Cubic Ni2AuGe from first principles

This crystal was derived from Ni2AuSn (Fm-3m; itself made from Ni2CuSn by substitution) by replacing Sn by Ge.

Structure relaxed by PBEsol in the program GPAW. Also run on that structure: SCAN (VASP). Relaxed separately: the machine-learned potential MACE-MPA-0 and BLYP (VASP).

Computing times, on virtual CPUs of a shared server
Method | k-points | One run
PBEsol (GPAW) | 10×10×10 | 87 s on 2 CPUs
BLYP (VASP) | 10×10×10 | not given
SCAN (VASP) | 10×10×10 | not given
MACE-MPA-0 | n/a | under 1 s on 1 CPU
One run is the wall time to compute the 4-atom cell from scratch, at fixed geometry with those k-points, plus any analysis of its bands, orbitals and charges, which differs between methods.

A machine-learned potential finds that this structure, once disturbed, distorts and gains at least 77 meV per atom. The density of states is a broadened average over interpolated bands, and can be 20% or more from the value at the Fermi level itself. The properties listed below are for a state with no moment on Ni. The Fermi velocity is from interpolated bands, which at times puts it 10 to 20% too low.

Cubic, Fm-3m (No. 225), with a = 5.935 Å
Ni 8c (1/4, 1/4, 1/4)
Ge 4b (0, 0, 1/2)
Au 4a (0, 0, 0)

Method | Formation energy (eV/atom) | Volume per atom (Å³) | Density of states at E_F (states/eV per atom) | Mean Fermi velocity (10⁵ m/s)
PBEsol | −0.080 | 13.06 | 0.59 | 5.7
MACE-MPA-0 | −0.049 | 13.53 | n/a | n/a
SCAN | n/a | n/a | 0.53 | 6.4
BLYP | 0.060 | 14.69 | 0.82 | 4.4

It has no band gap in PBEsol, and the states at the Fermi level are mainly Ni d.

At 0 K, MACE-MPA-0 finds it unstable against strain.